Relaxed structures: SnPb2Si3Ge6

Films of SnPb2Si3Ge6 with (10-10) faces were cut to different thicknesses. Each has the bulk's composition, and bare surfaces. Indices refer to the conventional cell of the ordered crystal (P31m). On the hexagonal axes of the simpler crystal in which Pb and Sn aren't told apart, (10-10) is of the type {11-20}. The in-plane lattice was held at the bulk's, and all atoms relaxed.

The (10-10) surface of SnPb2Si3Ge6 (P31m), 6.2 Å film, relaxed in r2SCAN:
12
Lattice="7.192 0 0 0 6.9105 0 0 0 17.1472" pbc="T T F"
Ge 0.84 4.032 6.065
Pb 3.382 3.096 6.649
Ge 1.433 6.144 7.181
Si 3.394 0.518 7.34
Si 0.002 0.489 8.574
Sn 0.439 3.053 8.574
Ge 5.111 3.961 8.574
Ge 5.118 6.382 8.574
Si 3.394 0.518 9.807
Ge 1.433 6.144 9.966
Pb 3.382 3.096 10.499
Ge 0.84 4.032 11.082

The (10-10) surface of SnPb2Si3Ge6 (P31m), 6.2 Å film, relaxed in PBEsol:
12
Lattice="7.1715 0 0 0 6.8896 0 0 0 17.1472" pbc="T T F"
Ge 0.771 4 6.047
Pb 3.365 3.146 6.642
Ge 1.431 6.086 7.184
Si 3.369 0.546 7.342
Si 0.01 0.473 8.574
Sn 0.55 3.032 8.574
Ge 5.161 3.914 8.574
Ge 5.094 6.364 8.574
Si 3.369 0.546 9.805
Ge 1.431 6.086 9.963
Pb 3.365 3.146 10.505
Ge 0.771 4 11.1

The (10-10) surface of SnPb2Si3Ge6 (P31m), 12.4 Å film, relaxed in r2SCAN:
24
Lattice="7.192 0 0 0 6.9105 0 0 0 23.3679" pbc="T T F"
Pb 3.871 2.929 5.677
Ge 1.314 6.429 6.868
Ge 1.765 4.059 7.016
Si 3.32 0.709 7.18
Ge 4.595 3.988 8.217
Sn 7.075 2.966 8.51
Ge 4.819 6.434 8.641
Si 7.143 0.334 8.711
Pb 3.517 2.932 10.476
Si 3.555 0.235 10.637
Ge 1.024 3.982 10.656
Ge 1.155 6.464 10.69
Si 7.151 0.235 12.731
Ge 4.62 3.982 12.712
Ge 4.751 6.464 12.678
Pb 7.113 2.932 12.891
Si 3.547 0.334 14.657
Ge 1.223 6.434 14.727
Sn 3.479 2.966 14.858
Ge 0.999 3.988 15.151
Si 6.916 0.709 16.188
Ge 5.361 4.059 16.352
Ge 4.91 6.429 16.499
Pb 0.275 2.929 17.691

The (10-10) surface of SnPb2Si3Ge6 (P31m), 12.4 Å film, relaxed in PBEsol:
24
Lattice="7.1715 0 0 0 6.8896 0 0 0 23.3679" pbc="T T F"
Pb 3.759 2.911 5.573
Ge 1.414 6.398 7.046
Ge 1.847 4.016 7.232
Si 3.33 0.848 7.297
Ge 4.557 3.983 8.073
Sn 7.019 2.952 8.626
Ge 4.812 6.407 8.644
Si 7.105 0.327 8.767
Pb 3.479 2.885 10.337
Si 3.555 0.203 10.622
Ge 1.165 6.443 10.71
Ge 0.984 3.965 10.767
Ge 4.57 3.965 12.601
Si 7.141 0.203 12.746
Ge 4.751 6.443 12.658
Pb 7.065 2.885 13.031
Si 3.52 0.327 14.601
Sn 3.433 2.952 14.742
Ge 1.227 6.407 14.724
Ge 0.971 3.983 15.295
Si 6.916 0.848 16.071
Ge 5.433 4.016 16.136
Ge 5 6.398 16.322
Pb 0.174 2.911 17.795

The (10-10) surface of SnPb2Si3Ge6 (P31m), 18.7 Å film, relaxed in r2SCAN:
36
Lattice="7.192 0 0 0 6.9105 0 0 0 29.5887" pbc="T T F"
Pb 3.904 2.916 5.699
Ge 1.766 4.09 6.941
Ge 1.297 6.465 6.884
Si 3.309 0.735 7.259
Ge 4.625 4.018 8.217
Sn 7.09 2.97 8.414
Ge 4.818 6.462 8.727
Si 7.158 0.348 8.757
Pb 3.561 2.942 10.479
Ge 1.087 4.007 10.508
Si 3.571 0.249 10.744
Ge 1.168 6.478 10.743
Pb 7.159 2.932 12.69
Ge 4.701 3.991 12.685
Si 7.165 0.259 12.784
Ge 4.772 6.461 12.787
Si 3.571 0.327 14.794
Sn 3.575 2.952 14.794
Ge 1.193 3.998 14.794
Ge 1.197 6.465 14.794
Si 7.165 0.259 16.805
Ge 4.772 6.461 16.801
Pb 7.159 2.932 16.898
Ge 4.701 3.991 16.904
Si 3.571 0.249 18.845
Ge 1.168 6.478 18.846
Pb 3.561 2.942 19.11
Ge 1.087 4.007 19.081
Si 7.158 0.348 20.832
Ge 4.818 6.462 20.862
Sn 7.09 2.97 21.175
Ge 4.625 4.018 21.372
Si 3.309 0.735 22.33
Ge 1.766 4.09 22.648
Ge 1.297 6.465 22.704
Pb 3.904 2.916 23.889

The (10-10) surface of SnPb2Si3Ge6 (P31m), 18.7 Å film, relaxed in PBEsol:
36
Lattice="7.1715 0 0 0 6.8896 0 0 0 29.5887" pbc="T T F"
Pb 3.914 2.871 5.649
Ge 1.866 4.065 7.034
Ge 1.381 6.449 7.032
Si 3.289 0.895 7.442
Ge 4.555 4.026 8.169
Sn 7.043 2.962 8.402
Si 7.127 0.353 8.815
Ge 4.81 6.455 8.763
Pb 3.518 2.893 10.433
Ge 1.049 3.995 10.5
Si 3.569 0.224 10.771
Ge 1.177 6.458 10.773
Pb 7.119 2.905 12.688
Ge 4.655 3.964 12.664
Si 7.14 0.242 12.8
Ge 4.761 6.429 12.807
Si 3.56 0.307 14.794
Sn 3.558 2.923 14.794
Ge 1.167 3.975 14.794
Ge 1.198 6.436 14.794
Si 7.14 0.242 16.789
Ge 4.761 6.429 16.782
Pb 7.119 2.905 16.901
Ge 4.655 3.964 16.925
Si 3.569 0.224 18.817
Ge 1.177 6.458 18.815
Ge 1.049 3.995 19.089
Pb 3.518 2.893 19.155
Si 7.127 0.353 20.773
Ge 4.81 6.455 20.825
Sn 7.043 2.962 21.187
Ge 4.555 4.026 21.42
Si 3.289 0.895 22.147
Ge 1.866 4.065 22.555
Ge 1.381 6.449 22.557
Pb 3.914 2.871 23.94
